Relaxed structures: Al2B4N3P3

In Al2B4N3P3, every P atom was replaced by As or Sb. Each began in the structure of Al2B4N3P3, and the atoms and the lattice relaxed within its symmetry.

Al2B4N3As3 (P3m1), held on the lattice of Al2B4N3P3, relaxed in rev-vdW-DF2 (Quantum ESPRESSO):
{"group": "P3m1", "cell": {"a": 3.01, "c": 18.329}, "sites": [["Al", "1a", 0, 0, 0.0141], ["Al", "1b", "1/3", "2/3", 0.7634], ["As", "1b", "1/3", "2/3", 0.3023], ["As", "1c", "2/3", "1/3", 0.4952], ["As", "1c", "2/3", "1/3", 0.8779], ["B", "1a", 0, 0, 0.3505], ["B", "1a", 0, 0, 0.6698], ["B", "1b", "1/3", "2/3", 0.1356], ["B", "1b", "1/3", "2/3", 0.5549], ["N", "1b", "1/3", "2/3", 0.0433], ["N", "1b", "1/3", "2/3", 0.6392], ["N", "1c", "2/3", "1/3", 0.1538]]}
